Relaxed structures: GeSiO4

Films of GeSiO4 with (100) faces were cut to different thicknesses. Each has the bulk's composition, and bare surfaces. The in-plane lattice was held at the bulk's, and all atoms relaxed.

The (100) surface of GeSiO4 (P-421m), 4.4 Å film, relaxed in PBE (Quantum ESPRESSO):
12
Lattice="4.3583 0 0 0 5.6071 0 0 0 16.904" pbc="T T F"
O 2.972 1.483 6.547
O 2.972 4.124 6.547
Ge 2.578 0 7.406
Si 2.646 2.804 7.456
O 0.825 0 7.755
O 1.082 2.804 7.918
O 3.261 2.803 8.986
O 3.004 0 9.149
Si 0.467 2.804 9.448
Ge 0.399 0 9.498
O 0.793 1.483 10.357
O 0.793 4.124 10.357

The (100) surface of GeSiO4 (P-421m), 6.5 Å film, relaxed in PBE (Quantum ESPRESSO):
18
Lattice="4.3583 0 0 0 5.6071 0 0 0 19.0862" pbc="T T F"
O 2.728 3.401 6.41
O 2.817 0.802 6.469
Ge 2.276 4.895 7.33
Si 2.263 2.117 7.442
O 1.22 0.771 8.122
O 1.178 3.438 8.167
O 3.437 2.174 8.726
O 3.482 4.835 8.753
Ge 0 0.71 9.543
Si 0 3.491 9.543
O 0.876 4.835 10.334
O 0.921 2.174 10.36
O 3.18 3.438 10.919
O 3.138 0.771 10.964
Si 2.096 2.117 11.645
Ge 2.082 4.895 11.756
O 1.542 0.802 12.618
O 1.63 3.401 12.677

The (100) surface of GeSiO4 (P-421m), 8.7 Å film, relaxed in PBE (Quantum ESPRESSO):
24
Lattice="4.3583 0 0 0 5.6071 0 0 0 21.2684" pbc="T T F"
O 2.781 3.406 6.405
O 2.876 0.808 6.461
Ge 2.338 4.903 7.325
Si 2.32 2.119 7.437
O 1.28 0.771 8.118
O 1.241 3.44 8.17
O 3.494 2.175 8.717
O 3.538 4.838 8.752
Ge 0.066 0.719 9.547
Si 0.067 3.484 9.528
O 0.915 2.172 10.387
O 0.876 4.835 10.362
O 3.055 0.772 10.906
O 3.094 3.435 10.882
Si 2.246 2.123 11.74
Ge 2.245 4.888 11.722
O 1.359 0.769 12.517
O 1.315 3.432 12.552
O 3.42 2.167 13.098
O 3.459 4.836 13.151
Si 0.141 3.488 13.831
Ge 0.159 0.704 13.943
O 0.697 4.799 14.808
O 0.602 2.201 14.864
